Relaxed structures: Mo3ReTe8

One point defect at a time was put into Mo3ReTe8: Mo vacancy (site 3 of 3); Te vacancy (site 4 of 4); Mo-on-Te antisite (site 4 of 4). The perfect cell has 24 atoms. Its lattice was held, and the atoms relaxed.

Mo3ReTe8 (Pmm2), relaxed in r2SCAN+rVV10:
{"group": "Pmm2", "cell": {"a": 3.499, "b": 14.27, "c": 6.155}, "sites": [["Mo", "1a", 0, 0, 0.1664], ["Mo", "1b", 0, 0.5, 0.7888], ["Mo", "1c", 0.5, 0, 0.6619], ["Re", "1d", 0.5, 0.5, 0.3835], ["Te", "2g", 0, 0.1253, 0.8323], ["Te", "2g", 0, 0.387, 0.1643], ["Te", "2h", 0.5, 0.1269, 0.3318], ["Te", "2h", 0.5, 0.3624, 0.6714]]}

Mo3ReTe8 (Pmm2), relaxed in rVV10:
{"group": "Pmm2", "cell": {"a": 3.554, "b": 14.324, "c": 6.25}, "sites": [["Mo", "1a", 0, 0, 0.6631], ["Mo", "1c", 0.5, 0, 0.1669], ["Mo", "1d", 0.5, 0.5, 0.7884], ["Re", "1b", 0, 0.5, 0.3821], ["Te", "2g", 0, 0.1286, 0.3323], ["Te", "2g", 0, 0.3605, 0.6705], ["Te", "2h", 0.5, 0.1271, 0.8336], ["Te", "2h", 0.5, 0.3849, 0.1634]]}

A neutral Mo vacancy (site 3 of 3) in Mo3ReTe8 (Pmm2), 24-atom cell, relaxed in r2SCAN+rVV10:
{"group": "Amm2", "cell": {"a": 14.27, "b": 6.997, "c": 12.31}, "sites": [["Mo", "2a", 0, 0, 0.6867], ["Mo", "4d", 0, 0.223, 0.9081], ["Mo", "4e", 0.5, 0.2344, 0.0962], ["Re", "2b", 0.5, 0, 0.3084], ["Re", "2b", 0.5, 0, 0.827], ["Te", "4c", 0.1188, 0, 0.3349], ["Te", "4c", 0.1394, 0, 0.8339], ["Te", "4c", 0.3606, 0, 0.1644], ["Te", "4c", 0.373, 0, 0.6668], ["Te", "8f", 0.1182, 0.2493, 0.0838], ["Te", "8f", 0.3826, 0.243, 0.4165]]}

A neutral Mo vacancy (site 3 of 3) in Mo3ReTe8 (Pmm2), 24-atom cell, relaxed in rVV10:
{"group": "Amm2", "cell": {"a": 14.324, "b": 7.109, "c": 12.501}, "sites": [["Mo", "2a", 0, 0, 0.6804], ["Mo", "4d", 0, 0.2336, 0.9136], ["Mo", "4e", 0.5, 0.249, 0.1001], ["Re", "2b", 0.5, 0, 0.3092], ["Re", "2b", 0.5, 0, 0.8108], ["Te", "4c", 0.1239, 0, 0.3371], ["Te", "4c", 0.1358, 0, 0.8353], ["Te", "4c", 0.3615, 0, 0.1626], ["Te", "4c", 0.3624, 0, 0.6627], ["Te", "8f", 0.1214, 0.2433, 0.087], ["Te", "8f", 0.3832, 0.2492, 0.4151]]}

A neutral Te vacancy (site 4 of 4) in Mo3ReTe8 (Pmm2), 24-atom cell, relaxed in r2SCAN+rVV10:
23
Lattice="-6.9973 0 0 3.4986 0 6.155 0 14.2704 0" pbc="T T T"
Te -5.276 1.742 0.97
Te -1.721 1.742 0.97
Te -5.244 12.471 0.995
Te -1.753 12.471 0.995
Mo -5.292 7.157 1.328
Mo -1.705 7.157 1.328
Te 0 5.163 2.049
Mo -3.499 14.249 2.043
Te -3.499 5.224 2.058
Te -3.499 9.087 2.059
Te 0 9.15 2.073
Mo 0 14.268 2.122
Re 0 7.146 3.805
Re -3.499 7.156 3.868
Te -3.499 1.751 4.125
Te 0 1.844 4.073
Te -3.499 12.45 4.075
Mo -1.662 14.255 5.052
Mo 1.662 14.255 5.052
Te -1.741 5.536 5.178
Te 1.741 5.536 5.178
Te -1.737 8.769 5.177
Te 1.737 8.769 5.177

A neutral Te vacancy (site 4 of 4) in Mo3ReTe8 (Pmm2), 24-atom cell, relaxed in rVV10:
23
Lattice="-7.1085 0 0 3.5543 0 6.2505 0 14.324 0" pbc="T T T"
Te -5.357 1.764 0.98
Te -1.752 1.764 0.98
Te -5.329 12.494 1.003
Te -1.779 12.494 1.003
Mo -5.386 7.185 1.361
Mo -1.722 7.185 1.361
Te 0 5.144 2.084
Te -3.554 5.216 2.092
Te -3.554 9.15 2.092
Te 0 9.226 2.115
Mo -3.554 14.297 2.071
Mo 0 14.319 2.162
Re -3.554 7.184 3.929
Re 0 7.173 3.858
Te 0 1.885 4.133
Te -3.554 12.469 4.135
Te -3.554 1.776 4.181
Mo -1.68 14.303 5.117
Mo 1.68 14.303 5.117
Te -1.77 5.531 5.265
Te 1.77 5.531 5.265
Te -1.765 8.829 5.264
Te 1.765 8.829 5.264

A neutral Mo-on-Te antisite (site 4 of 4) in Mo3ReTe8 (Pmm2), 24-atom cell, relaxed in r2SCAN+rVV10:
24
Lattice="-6.9973 0 0 3.4986 0 6.155 0 14.2704 0" pbc="T T T"
Te -5.239 1.738 0.963
Te -1.759 1.738 0.963
Te -5.251 12.413 0.952
Te -1.747 12.413 0.952
Mo -5.282 7.183 1.38
Mo -1.715 7.183 1.38
Mo -3.499 14.191 2.005
Te -3.499 5.237 2.087
Te 0 5.184 2.077
Te -3.499 9.122 2.09
Te 0 9.183 2.14
Mo 0 14.178 2.14
Re 0 7.162 3.837
Re -3.499 7.181 3.876
Te -3.499 1.745 4.037
Te -3.499 12.383 4.039
Mo 0 12.626 4.019
Te 0 1.904 4.065
Mo -1.634 14.168 4.997
Mo 1.634 14.168 4.997
Te -1.75 5.566 5.218
Te 1.75 5.566 5.218
Te -1.735 8.775 5.214
Te 1.735 8.775 5.214

A neutral Mo-on-Te antisite (site 4 of 4) in Mo3ReTe8 (Pmm2), 24-atom cell, relaxed in rVV10:
24
Lattice="-7.1085 0 0 3.5543 0 6.2505 0 14.324 0" pbc="T T T"
Te -5.334 12.451 0.949
Te -1.774 12.451 0.949
Te -5.324 1.773 0.957
Te -1.784 1.773 0.957
Mo -5.365 7.204 1.422
Mo -1.744 7.204 1.422
Mo -3.554 14.258 2.022
Te -3.554 5.217 2.135
Te 0 5.167 2.121
Te -3.554 9.181 2.139
Te 0 9.248 2.197
Mo 0 14.239 2.178
Re 0 7.18 3.911
Re -3.554 7.2 3.952
Te -3.554 1.778 4.089
Te 0 1.956 4.116
Te -3.554 12.415 4.085
Mo 0 12.633 4.055
Mo -1.642 14.223 5.046
Mo 1.642 14.223 5.046
Te -1.778 5.55 5.316
Te 1.778 5.55 5.316
Te -1.762 8.831 5.314
Te 1.762 8.831 5.314
